Ti2NbMoSi8 (C222)

Ti2NbMoSi8 was built from TiMoSi4 (F222; itself made from TiSi2 by substitution) by replacing 50% of the Mo by Nb in an ordered pattern.

How was it computed?
PBE: plane-wave DFT (VASP), gave the structure
PET-OMat-S: machine-learned potential, relaxed for itself

Computing times, on virtual CPUs of a shared server
Method | k-points | One run
PBE (VASP) | 7×5×5 | 2.7 min on 2 CPUs
r2SCAN (VASP) | 7×5×5 | 5 min on 4 CPUs
PET-OMat-S | n/a | under 1 s on 1 CPU
One run is the wall time to compute the 12-atom cell from scratch, at fixed geometry with those k-points, plus any analysis of its bands, orbitals and charges, which differs between methods.

The density of states is a broadened average over interpolated bands, and can be 20% or more from the value at the Fermi level itself.

What does the calculation predict?
Property | Method and value
Formation energy (eV/atom) | PBE gives −0.529, PET-OMat-S gives −0.541
Volume per atom (Å³) | PBE gives 14.15, PET-OMat-S gives 14.15
Bulk modulus (GPa) | PET-OMat-S gives 165
Density of states within 0.4 eV of E_F (states/eV per atom) | PBE gives 0.35

It has no band gap in PBE, and the states at the Fermi level are mainly Ti d and Mo d.

What is known of its stability?
At 0 K, PET-OMat-S finds no imaginary vibration in a supercell of 24 atoms. Its PBE energy of mixing from TiMoSi4 and TiNbSi4 in the F222 structure is +3 meV/atom.

Where are the atoms?
The crystal is orthorhombic, C222 (No. 21), with a = 8.301 Å, b = 8.614 Å, c = 4.748 Å. Its sites are Si 8l (0.097, 0.748, 0.248), 4e (0.160, 0, 0), 4f (0.340, 0, 1/2); Ti 4k (1/4, 1/4, 0.253); Nb 2d (0, 0, 1/2); Mo 2b (0, 1/2, 0).